Computed properties of Mo3S5Se (R3)

Mo3S5Se was modelled from Hf3S5Se (R3; itself made from HfS2 by substitution) by replacing Hf by Zr, then replacing Zr by Mo.

Method
The geometry is from r2SCAN+rVV10 (our DFT code, 500 eV cutoff) under symmetry constraints. Single-point runs followed with the hybrid HSE06 (VASP). Values from rVV10 (our DFT code) follow a separate relaxation.

Computing times, on virtual CPUs of a shared AMD EPYC server
Method | k-points | One run
r2SCAN+rVV10 (our DFT code) | 6×6×6 | 68 s on 1 CPU
rVV10 (our DFT code) | 6×6×6 | 45 s on 1 CPU
r2SCAN+SOC (our DFT code) | 6×6×6 | 1.8 min on 2 CPUs
HSE06 (VASP) | 3×3×3 | not given
PBEsol+DMFT (w2dynamics) | 8×8×8 | not given
One run is the wall time to compute the 9-atom cell from scratch, at fixed geometry with those k-points, plus any analysis of its bands, orbitals and charges, which differs between methods. DMFT's k-points and times are for primitive cells, which can have fewer atoms, and one run covers its bands and all the iterations of its loop.

The formation energy's elemental references include the S8 molecule.

Structure
{"space_group": "R3 (No. 146, hexagonal axes)", "abc_angstrom": [5.7, 5.7, 18.283], "angles": [90, 90, 120], "sites": [["S", "9b", 0.3464, 0.0113, 0.0833], ["S", "3a", 0, 0, 0.5992], ["S", "3a", 0, 0, 0.9086], ["Se", "3a", 0, 0, 0.2414], ["Mo", "9b", 0.2726, 0.3024, 0.0003]]}

Properties
Property | r2SCAN+rVV10 | HSE06 | rVV10
Band gap (eV) | 0.64 | 1.15 | 0.45
Formation energy (eV/atom) | −0.830 | n/a | −0.743
Volume per atom (Å³) | 19.06 | n/a | 19.52
Bulk modulus (GPa) | n/a | n/a | 46
Harmonic-mean electron mass (m_e) | 0.738 | n/a | 1.218
Harmonic-mean hole mass (m_e) | n/a | n/a | 1.91

In r2SCAN+rVV10 the valence edge is mainly Mo d and S p; the conduction edge is mainly Mo d. VdW-DF2 in the program VASP disagrees on the volume per atom, giving 21.44 Å³. The tight-binding model GFN1-xTB disagrees on the harmonic-mean electron mass, giving 1.570 m_e. Dynamical mean-field theory (PBEsol+DMFT in w2dynamics; U = 3.2 eV and J = 0.53 eV on Mo d; a static U of 3 eV on S p and 3 eV on Se p) describes the paramagnet at 600 K. Such results depend on U and J, and a gap is typically 0.6 eV off. The paramagnet is an insulator, whose states are 58% Mo d just below the gap and 70% just above. It has a gap of about 0.4 eV and no large unscreened d moment.

Stability
At 0 K, r2SCAN+rVV10 finds no imaginary vibration at the zone centre.